Relaxed structures: Ga2AlAs3

In Ga2AlAs3, one Ga atom in 12 (site 2 of 2) was replaced by Zn, Cd or In. All runs used one cell of 36 atoms, in which the atoms and the lattice relaxed.

Ga2AlAs3 (P63mc), relaxed in PBEsol (GPAW):
{"group": "P6_3mc", "cell": {"a": 4.009, "c": 19.822}, "sites": [["Al", "2b", "1/3", "2/3", 0.8337], ["As", "2b", "1/3", "2/3", 0.0419], ["As", "2b", "1/3", "2/3", 0.3751], ["As", "2b", "1/3", "2/3", 0.709], ["Ga", "2b", "1/3", "2/3", 0.1665], ["Ga", "2b", "1/3", "2/3", 0.4998]]}

Zn substituting for Ga (site 2 of 2) in Ga2AlAs3 (P63mc), 1 in 12, relaxed in r2SCAN (VASP):
{"group": "P31m", "cell": {"a": 6.908, "c": 19.819}, "sites": [["Al", "1a", 0, 0, 0.1671], ["Al", "2b", "1/3", "2/3", 0.166], ["Al", "3c", 0, 0.669, 0.6662], ["As", "1a", 0, 0, 0.2916], ["As", "1a", 0, 0, 0.6246], ["As", "1a", 0, 0, 0.9575], ["As", "2b", "1/3", "2/3", 0.2903], ["As", "2b", "1/3", "2/3", 0.6241], ["As", "2b", "1/3", "2/3", 0.9582], ["As", "3c", 0, 0.6656, 0.7911], ["As", "3c", 0, 0.6673, 0.1245], ["As", "3c", 0, 0.6685, 0.4577], ["Ga", "1a", 0, 0, 0.8331], ["Ga", "2b", "1/3", "2/3", 0.4997], ["Ga", "2b", "1/3", "2/3", 0.834], ["Ga", "3c", 0, 0.6647, 0.3348], ["Ga", "3c", 0, 0.6673, 0.0003], ["Zn", "1a", 0, 0, 0.502]]}

Zn substituting for Ga (site 2 of 2) in Ga2AlAs3 (P63mc), 1 in 12, relaxed in PBEsol (GPAW):
{"group": "P31m", "cell": {"a": 6.928, "c": 19.854}, "sites": [["Al", "1a", 0, 0, 0.1671], ["Al", "2b", "1/3", "2/3", 0.1663], ["Al", "3c", 0, 0.669, 0.6659], ["As", "1a", 0, 0, 0.2914], ["As", "1a", 0, 0, 0.6239], ["As", "1a", 0, 0, 0.9575], ["As", "2b", "1/3", "2/3", 0.2906], ["As", "2b", "1/3", "2/3", 0.6241], ["As", "2b", "1/3", "2/3", 0.9581], ["As", "3c", 0, 0.6658, 0.7907], ["As", "3c", 0, 0.6672, 0.1248], ["As", "3c", 0, 0.6712, 0.4583], ["Ga", "1a", 0, 0, 0.8329], ["Ga", "2b", "1/3", "2/3", 0.4992], ["Ga", "2b", "1/3", "2/3", 0.8337], ["Ga", "3c", 0, 0.6653, 0.335], ["Ga", "3c", 0, 0.6671, 0.0004], ["Zn", "1a", 0, 0, 0.5019]]}

Cd substituting for Ga (site 2 of 2) in Ga2AlAs3 (P63mc), 1 in 12, relaxed in r2SCAN (VASP):
{"group": "P31m", "cell": {"a": 6.935, "c": 19.911}, "sites": [["Al", "1a", 0, 0, 0.1673], ["Al", "2b", "1/3", "2/3", 0.1642], ["Al", "3c", 0, 0.6658, 0.6683], ["As", "1a", 0, 0, 0.2919], ["As", "1a", 0, 0, 0.6325], ["As", "1a", 0, 0, 0.957], ["As", "2b", "1/3", "2/3", 0.2878], ["As", "2b", "1/3", "2/3", 0.6247], ["As", "2b", "1/3", "2/3", 0.9591], ["As", "3c", 0, 0.6502, 0.4546], ["As", "3c", 0, 0.6636, 0.7926], ["As", "3c", 0, 0.6684, 0.124], ["Cd", "1a", 0, 0, 0.5028], ["Ga", "1a", 0, 0, 0.8328], ["Ga", "2b", "1/3", "2/3", 0.5005], ["Ga", "2b", "1/3", "2/3", 0.8356], ["Ga", "3c", 0, 0.6617, 0.3324], ["Ga", "3c", 0, 0.6685, 0.0002]]}

Cd substituting for Ga (site 2 of 2) in Ga2AlAs3 (P63mc), 1 in 12, relaxed in PBEsol (GPAW):
{"group": "P31m", "cell": {"a": 6.95, "c": 19.957}, "sites": [["Al", "1a", 0, 0, 0.1675], ["Al", "2b", "1/3", "2/3", 0.1642], ["Al", "3c", 0, 0.6659, 0.6681], ["As", "1a", 0, 0, 0.2919], ["As", "1a", 0, 0, 0.6315], ["As", "1a", 0, 0, 0.9568], ["As", "2b", "1/3", "2/3", 0.2878], ["As", "2b", "1/3", "2/3", 0.6247], ["As", "2b", "1/3", "2/3", 0.9591], ["As", "3c", 0, 0.654, 0.4551], ["As", "3c", 0, 0.6637, 0.7922], ["As", "3c", 0, 0.6686, 0.1241], ["Cd", "1a", 0, 0, 0.5029], ["Ga", "1a", 0, 0, 0.8325], ["Ga", "2b", "1/3", "2/3", 0.5005], ["Ga", "2b", "1/3", "2/3", 0.8354], ["Ga", "3c", 0, 0.662, 0.3326], ["Ga", "3c", 0, 0.6684, 0.0003]]}

In substituting for Ga (site 2 of 2) in Ga2AlAs3 (P63mc), 1 in 12, relaxed in r2SCAN (VASP):
{"group": "P31m", "cell": {"a": 6.953, "c": 19.849}, "sites": [["Al", "1a", 0, 0, 0.1669], ["Al", "2b", "1/3", "2/3", 0.1646], ["Al", "3c", 0, 0.6636, 0.6681], ["As", "1a", 0, 0, 0.2918], ["As", "1a", 0, 0, 0.6321], ["As", "1a", 0, 0, 0.9577], ["As", "2b", "1/3", "2/3", 0.2887], ["As", "2b", "1/3", "2/3", 0.6249], ["As", "2b", "1/3", "2/3", 0.9591], ["As", "3c", 0, 0.6489, 0.4555], ["As", "3c", 0, 0.6647, 0.7925], ["As", "3c", 0, 0.6679, 0.1244], ["Ga", "1a", 0, 0, 0.8333], ["Ga", "2b", "1/3", "2/3", 0.5001], ["Ga", "2b", "1/3", "2/3", 0.8351], ["Ga", "3c", 0, 0.6631, 0.3317], ["Ga", "3c", 0, 0.6679, 0.0002], ["In", "1a", 0, 0, 0.5004]]}

In substituting for Ga (site 2 of 2) in Ga2AlAs3 (P63mc), 1 in 12, relaxed in PBEsol (GPAW):
{"group": "P31m", "cell": {"a": 6.971, "c": 19.892}, "sites": [["Al", "1a", 0, 0, 0.1669], ["Al", "2b", "1/3", "2/3", 0.1646], ["Al", "3c", 0, 0.6637, 0.6679], ["As", "1a", 0, 0, 0.2917], ["As", "1a", 0, 0, 0.6318], ["As", "1a", 0, 0, 0.9575], ["As", "2b", "1/3", "2/3", 0.2887], ["As", "2b", "1/3", "2/3", 0.625], ["As", "2b", "1/3", "2/3", 0.9591], ["As", "3c", 0, 0.6509, 0.4557], ["As", "3c", 0, 0.6647, 0.7923], ["As", "3c", 0, 0.6679, 0.1246], ["Ga", "1a", 0, 0, 0.833], ["Ga", "2b", "1/3", "2/3", 0.5003], ["Ga", "2b", "1/3", "2/3", 0.8349], ["Ga", "3c", 0, 0.6636, 0.3317], ["Ga", "3c", 0, 0.6679, 0.0002], ["In", "1a", 0, 0, 0.5006]]}
